Ca3AlGa2Si2NbO14 (C2)

This crystal was built from Ca3Al3Si2NbO14 (P321) by replacing 66.7% of the Al by Ga in an ordered pattern.

Method
The geometry is from r2SCAN (our DFT code, 500 eV cutoff) under symmetry constraints. Single-point runs followed with the hybrid HSE06 (our DFT code). Values from PBEsol (our DFT code) follow a separate relaxation.

Computing times, on virtual CPUs of a shared AMD EPYC server
Method | k-points | One run
r2SCAN (our DFT code) | 3×3×4 | 78 s on 1 CPU
PBEsol (our DFT code) | 3×3×4 | 54 s on 1 CPU
r2SCAN+D3(BJ) (our DFT code) | 3×3×4 | 53 s on 1 CPU
MGGAC (VASP) | 3×3×4 | not given
HSE06 (our DFT code) | 2×2×2 | 58 s on 1 CPU
HSE06+BSE (VASP) | 3×3×5 | not given
One run is the wall time to compute the 23-atom cell from scratch, at fixed geometry with those k-points, plus any analysis of its bands, orbitals and charges, which differs between methods. The time of a method with +BSE in its name includes its semilocal bands and screening, but not the run whose gap it borrows.

Structure
data_Ca3AlGa2Si2NbO14
_symmetry_space_group_name_H-M 'C2'
_symmetry_Int_Tables_number 5
_cell_length_a 13.99
_cell_length_b 8.062
_cell_length_c 4.956
_cell_angle_alpha 90
_cell_angle_beta 90.46
_cell_angle_gamma 90
loop_
_atom_site_label
_atom_site_fract_x
_atom_site_fract_y
_atom_site_fract_z
O1 0.3328 0.0002 0.2265
O2 0.1143 0.9699 0.2344
O3 0.4323 0.3422 0.2451
O4 0.0415 0.1815 0.7637
O5 0.1582 0.3177 0.3091
O6 0.2389 0.0839 0.689
O7 0.0757 0.6054 0.3192
Al1 0 0.7418 0.5
Ga1 0.1266 0.1275 0.4992
Si1 0.3342 0.0019 0.5488
Ca1 0 0.4227 0
Ca2 0.2875 0.2897 0.0047
Nb1 0 0.9956 0

Ca has 8 O at 2.33 to 2.92 Å; Nb has 6 O at 1.98 to 1.99 Å; Al has 4 O at 1.77 Å.

Properties
Property | r2SCAN | HSE06 | PBEsol
Band gap (eV) | 4.30 | 5.42 | 3.77
Formation energy (eV/atom) | −3.004 | n/a | −2.817
Volume per atom (Å³) | 12.15 | n/a | 12.06
Mean static permittivity | 20.2 | n/a | 26.4
Bulk modulus (GPa) | n/a | n/a | 107
Harmonic-mean electron mass (m_e) | n/a | n/a | 1.441

In r2SCAN the valence edge is mainly O p; the conduction edge is mainly Nb d. Excitons were added by the Bethe-Salpeter equation (HSE06+BSE, in VASP), on PBEsol bands moved rigidly to the gap of HSE06. In tests, such excitons' binding energies lay up to 35% above those of published calculations. The ions are held still. In a polar crystal their screening weakens the real binding, at times severalfold if it is well under 1 eV. The equation's k-mesh and limited bands can put its refractive index 5% off, or 10% near the absorption edge. HSE06's gap is often 1 to 3 eV too narrow in a wide-gap crystal, and about 1 eV in a thin film, which puts the excitons too low by as much, and an index up to 15% too high. In HSE06+BSE, the lowest direct exciton's binding energy is 1.42 eV, the lowest bright exciton's energy is 4.07 eV and the mean refractive index at 589 nm is 1.91. The binding energy counts from the smallest direct gap, and that exciton is bright.

Stability
At 0 K, r2SCAN finds no imaginary vibration at the zone centre.